Monoclinic CaCoSn2O6 from first principles

The starting structure is that of CaCuGe2O6 (C2/c), with Cu replaced by Co, and Ge replaced by Sn.

VASP relaxed the atoms and the lattice in PBE+U, with PBE PAW potentials (O, Ca_pv, Co, Sn_d), a 520 eV cutoff, Gaussian smearing of 0.05 eV, U = 3.32 eV on Co d and 3×3×4 k-points along the computed cell's own vectors. r2SCAN was run once at that geometry, with no U, from the same starting spins. The spins are collinear and spin–orbit coupling is left out, so no moment has an orbital part. An atom's moment is the part within a sphere round it, so the atoms' moments needn't add up to the cell's. In a test, such moments on V to Ni lay typically 0.2 to 0.4 μB from measured ordered moments. In a test, a search of spin orders like the one below ended with antiparallel spins for three in four known antiferromagnets, and with parallel ones for seven in eight ferromagnets.

Computing times, on virtual CPUs of a shared Intel Xeon server
Method | k-points | Work | Runs | Total CPU time
PBE+U (VASP) | 3×3×4 | 1 cell of 20 atoms, relaxed | 3 | 67 min
r2SCAN (VASP) | 3×3×4 | 1 cell of 20 atoms, fixed geometry | 1 | 39 min
A total includes any relaxation, mostly from another method's geometry, and further runs for band edges, spin states, other properties or references, whose cells and meshes can differ.

The atoms moved far, or the cell changed much in shape, as it relaxed. So its bonds may not be those of the starting structure. The PBE+U formation energy is against the pure elements, each relaxed by the same method but with no U on Co. It includes the fitted corrections of Wang et al. (2021) that the Materials Project uses: −0.687 eV for each O and −1.638 eV for each Co. In a test on known compounds, such values lay typically 0.05 eV per atom from measured enthalpies, and over 0.18 in one case of ten. It doesn't show whether the crystal is stable against other compounds.

The crystal is monoclinic (C2/c). Its 20-atom cell in JSON:
{"lattice_angstrom": [[5.224, -4.6642, 0.9506], [5.224, 4.6642, 0.9506], [-0.6714, 0.0, 5.3167]], "species": ["O", "O", "O", "O", "O", "O", "O", "O", "O", "O", "O", "O", "Ca", "Ca", "Co", "Co", "Sn", "Sn", "Sn", "Sn"], "fractional": [[0.3332, 0.3993, 0.5649], [0.6007, 0.6668, 0.9351], [0.6668, 0.6007, 0.4351], [0.3993, 0.3332, 0.0649], [0.111, 0.6363, 0.9499], [0.3637, 0.889, 0.5501], [0.889, 0.3637, 0.0501], [0.6363, 0.111, 0.4499], [0.1787, 0.0597, 0.0712], [0.9403, 0.8213, 0.4288], [0.8213, 0.9403, 0.9288], [0.0597, 0.1787, 0.5712], [0.3579, 0.6421, 0.25], [0.6421, 0.3579, 0.75], [0.9045, 0.0955, 0.25], [0.0955, 0.9045, 0.75], [0.3393, 0.1528, 0.3592], [0.8472, 0.6607, 0.1408], [0.6607, 0.8472, 0.6408], [0.1528, 0.3393, 0.8592]]}

Spin moments in μB, in the same order of atoms:
PBE+U: 0.01 0.01 0.01 0.01 0.03 0.03 0.03 0.03 0.06 0.06 0.06 0.06 0.00 0.00 2.73 2.73 0.01 0.01 0.01 0.01
r2SCAN: 0.01 0.01 0.01 0.01 0.04 0.04 0.04 0.04 0.07 0.07 0.07 0.07 0.00 0.00 2.69 2.69 0.01 0.01 0.01 0.01

Property | Method and value
Net spin moment of the 20-atom cell | PBE+U gives 6.00 μB, r2SCAN gives 6.00 μB
Formation energy | PBE+U gives −2.157 eV/atom
Volume | PBE+U gives 13.25 Å³ per atom

In PBE+U the state given has parallel spins, and a gap at the computed k-points. Its spins started with sizes of 4 μB on Co. The crystal was first relaxed from a start with parallel spins, and one other pattern of signs was then tried at that geometry. The first state is the one given. The other had antiparallel spins that cancel, and lay within 1 meV per atom of Co of it, above or below. So small a difference leaves the true order open. The relaxation kept the symmetry of the atoms and their starting spins. Any distortions of under 0.02 Å were then averaged out.